Relaxed structures: ZrTa2C3

One point defect at a time was put into ZrTa2C3: C vacancy (site 2 of 2); Zr vacancy; B interstitial. The perfect cell has 30 atoms. Its lattice was held, and the atoms relaxed.

ZrTa2C3 (Immm), relaxed in r2SCAN (VASP):
{"group": "Immm", "cell": {"a": 3.207, "b": 4.547, "c": 9.628}, "sites": [["C", "2d", 0, 0.5, 0], ["C", "4j", 0, 0.5, 0.3271], ["Ta", "4i", 0, 0, 0.3345], ["Zr", "2a", 0, 0, 0]]}

A neutral C vacancy (site 2 of 2) in ZrTa2C3 (Immm), 30-atom cell, relaxed in r2SCAN (VASP):
29
Lattice="-4.8102 -2.2736 -4.8138 -4.8102 -2.2736 4.8138 -6.4137 4.5471 0" pbc="T T T"
C -6.422 -2.271 -3.152
Ta -6.414 0.02 -3.216
Ta -9.605 0.141 -3.232
C -9.624 2.267 -3.157
C -11.212 -0.014 -1.681
C -4.81 0 -1.664
C -8.001 -0.016 -1.65
Ta -11.237 2.264 -1.573
Ta -8.017 2.274 -1.553
Ta -7.935 -2.285 -1.529
C -9.62 -2.274 -0.02
C -6.426 -2.265 -0.005
Zr -12.827 0 -0.032
Zr -9.605 -0.013 -0.024
Zr -6.441 0.012 -0.041
Zr -3.18 -0.012 -0.041
C -9.628 2.27 0.017
C -6.406 2.277 0.017
Ta -8.017 -2.294 1.598
Ta -11.239 2.132 1.582
Ta -8.017 2.274 1.584
C -11.22 0.006 1.657
C -8.009 -0.003 1.662
C -9.632 2.287 3.133
C -6.429 -2.258 3.164
Ta -9.608 0.009 3.241
Ta -6.495 0.012 3.285
Zr -4.826 -2.261 4.79
C -8.005 -0.009 4.809

A neutral C vacancy (site 2 of 2) in ZrTa2C3 (Immm), 30-atom cell, relaxed in PBEsol (VASP):
29
Lattice="-4.7792 -2.2579 -4.7845 -4.7792 -2.2579 4.7845 -6.3723 4.5158 0" pbc="T T T"
Ta -6.374 0.014 -3.198
Ta -9.544 0.132 -3.21
C -6.38 -2.255 -3.137
C -9.562 2.251 -3.139
C -11.14 -0.013 -1.668
C -4.779 0 -1.651
C -7.951 -0.015 -1.637
Ta -11.161 2.252 -1.565
Ta -7.891 -2.268 -1.524
Ta -7.965 2.258 -1.548
C -9.558 -2.258 -0.018
C -6.384 -2.249 -0.005
Zr -12.745 0 -0.03
Zr -9.546 -0.012 -0.022
Zr -6.399 0.01 -0.04
Zr -3.159 -0.01 -0.04
C -9.567 2.256 0.017
C -6.364 2.26 0.017
Ta -7.964 -2.272 1.587
C -11.148 0.006 1.645
C -7.958 -0.003 1.648
Ta -11.167 2.126 1.575
Ta -7.965 2.258 1.576
C -6.387 -2.243 3.148
C -9.57 2.271 3.117
Ta -9.549 0.006 3.219
Ta -6.447 0.01 3.261
Zr -4.792 -2.246 4.763
C -7.954 -0.009 4.78

A neutral Zr vacancy in ZrTa2C3 (Immm), 30-atom cell, relaxed in r2SCAN (VASP):
{"group": "C2/m", "cell": {"a": 10.641, "b": 9.628, "c": 7.862, "beta": 119.37}, "sites": [["C", "2c", 0, 0, 0.5], ["C", "4h", 0, 0.3277, 0.5], ["C", "4i", 0.1026, 0.5, 0.9], ["C", "4i", 0.1993, 0, 0.3008], ["C", "8j", 0.1017, 0.1766, 0.8979], ["C", "8j", 0.1981, 0.3265, 0.2977], ["Ta", "4g", 0, 0.3262, 0], ["Ta", "8j", 0.0943, 0.164, 0.3915], ["Ta", "8j", 0.2126, 0.3397, 0.8052], ["Zr", "4i", 0.0957, 0.5, 0.3938], ["Zr", "4i", 0.1985, 0, 0.8039]]}

A neutral Zr vacancy in ZrTa2C3 (Immm), 30-atom cell, relaxed in PBEsol (VASP):
{"group": "C2/m", "cell": {"a": 10.572, "b": 9.569, "c": 7.81, "beta": 119.39}, "sites": [["C", "2c", 0, 0, 0.5], ["C", "4h", 0, 0.3282, 0.5], ["C", "4i", 0.102, 0.5, 0.8999], ["C", "4i", 0.1981, 0, 0.2991], ["C", "8j", 0.1012, 0.1756, 0.8985], ["C", "8j", 0.199, 0.3272, 0.2986], ["Ta", "4g", 0, 0.3277, 0], ["Ta", "8j", 0.0955, 0.1642, 0.3931], ["Ta", "8j", 0.2105, 0.3389, 0.8041], ["Zr", "4i", 0.0967, 0.5, 0.3949], ["Zr", "4i", 0.1981, 0, 0.8035]]}

A neutral B interstitial in ZrTa2C3 (Immm), 30-atom cell, relaxed in r2SCAN (VASP):
31
Lattice="-4.8102 -2.2736 -4.8138 -4.8102 -2.2736 4.8138 -6.4137 4.5471 0" pbc="T T T"
Zr -11.173 2.23 -4.782
C -6.408 -2.248 -3.192
Ta -9.671 -0.01 -3.194
Ta -6.425 -0.032 -3.224
C -9.634 2.247 -3.128
C -11.31 -0.194 -1.686
C -8.029 -0.022 -1.686
C -4.843 -0.018 -1.659
Ta -7.954 -2.297 -1.608
Ta -4.828 -2.225 -1.595
Ta -8.041 2.293 -1.607
C -9.534 -2.294 0.042
C -6.402 -2.268 0.017
Zr -9.628 -0.018 -0.021
Zr -6.433 -0.024 0.004
Zr -3.214 0.025 -0.038
C -6.452 2.241 0.002
C -9.636 2.266 -0.043
Zr -12.853 0.057 0.079
Ta -8.043 2.407 1.469
Ta -8.044 -2.312 1.575
C -11.245 -0.035 1.635
C -4.74 -0.007 1.598
Ta -11.162 2.232 1.56
C -7.986 0.043 1.79
C -6.357 -2.352 3.142
B -7.763 0.878 3.126
C -9.647 2.29 3.128
Ta -6.031 -0.271 3.234
Ta -9.808 -0.093 3.228
C -7.94 0.05 4.582

A neutral B interstitial in ZrTa2C3 (Immm), 30-atom cell, relaxed in PBEsol (VASP):
31
Lattice="-4.7792 -2.2579 -4.7845 -4.7792 -2.2579 4.7845 -6.3723 4.5158 0" pbc="T T T"
Zr -11.102 2.216 -4.76
C -6.365 -2.232 -3.179
Ta -9.598 -0.016 -3.186
Ta -6.378 -0.031 -3.212
C -9.575 2.231 -3.11
C -11.243 -0.184 -1.672
C -7.975 -0.023 -1.672
Ta -7.903 -2.277 -1.598
Ta -4.796 -2.229 -1.587
C -4.811 -0.026 -1.648
Ta -7.988 2.261 -1.598
C -9.471 -2.279 0.039
C -6.361 -2.251 0.019
Zr -9.564 -0.022 -0.017
Zr -6.388 -0.024 0.005
Zr -3.189 0.021 -0.045
C -9.575 2.249 -0.048
C -6.41 2.225 0
Zr -12.772 0.064 0.091
Ta -7.994 2.393 1.45
Ta -7.985 -2.289 1.578
C -11.172 -0.036 1.623
C -4.706 -0.012 1.586
Ta -11.093 2.218 1.551
C -7.931 0.047 1.783
C -6.315 -2.335 3.123
B -7.739 0.904 3.115
C -9.566 2.258 3.113
Ta -6.007 -0.255 3.21
Ta -9.744 -0.099 3.207
C -7.897 0.053 4.565
